Computed properties of Sc3InBN5 (I4mm)

This crystal was derived from Sc3InAlN5 (I4mm; itself made from ScN by substitution) by replacing Al by B.

How was it computed?
We optimised the atoms and lattice with plane-wave PBEsol in VASP, keeping the symmetry. For comparison we relaxed it with the machine-learned potential PET-OMAD-S.

Computing times, on virtual CPUs of a shared server
Method | k-points | One run
PBEsol (VASP) | 7×7×7 | 2.7 min on 1 CPU
PET-OMAD-S | n/a | under 1 s on 1 CPU
One run is the wall time to compute the 10-atom cell from scratch, at fixed geometry with those k-points, plus any analysis of its bands, orbitals and charges, which differs between methods.

A machine-learned potential finds that this structure, once disturbed, distorts and gains at least 344 meV per atom.

Where are the atoms?
The crystal is tetragonal (I4mm). Its primitive cell in extended XYZ format, in Å:
10
Lattice="0 -3.2213 0 -3.2213 0 0 1.6106 -1.6106 -10.5885" pbc="T T T"
N 0 -3.221 -2.09
N -1.611 -1.611 -3.545
N 0 -3.221 -6.298
N -1.611 -1.611 -8.618
N -1.611 -1.611 -0.462
B -1.611 -1.611 -2.019
Sc 0 -3.221 -0.259
Sc 0 -3.221 -3.971
Sc 0 -3.221 -8.706
In -1.611 -1.611 -6.386

Sc has 6 N at 1.83 to 2.41 Å; In has 5 N at 2.23 to 2.28 Å.

What does the calculation predict?
Formation energy (eV/atom): PBEsol gives −0.899, PET-OMAD-S gives −0.897
Volume per atom (Å³): PBEsol gives 10.99, PET-OMAD-S gives 10.91

It has no band gap in PBEsol.

What is known of its stability?
At 0 K, PET-OMAD-S finds it unstable, with imaginary vibration at the zone centre (down to 598i cm⁻¹).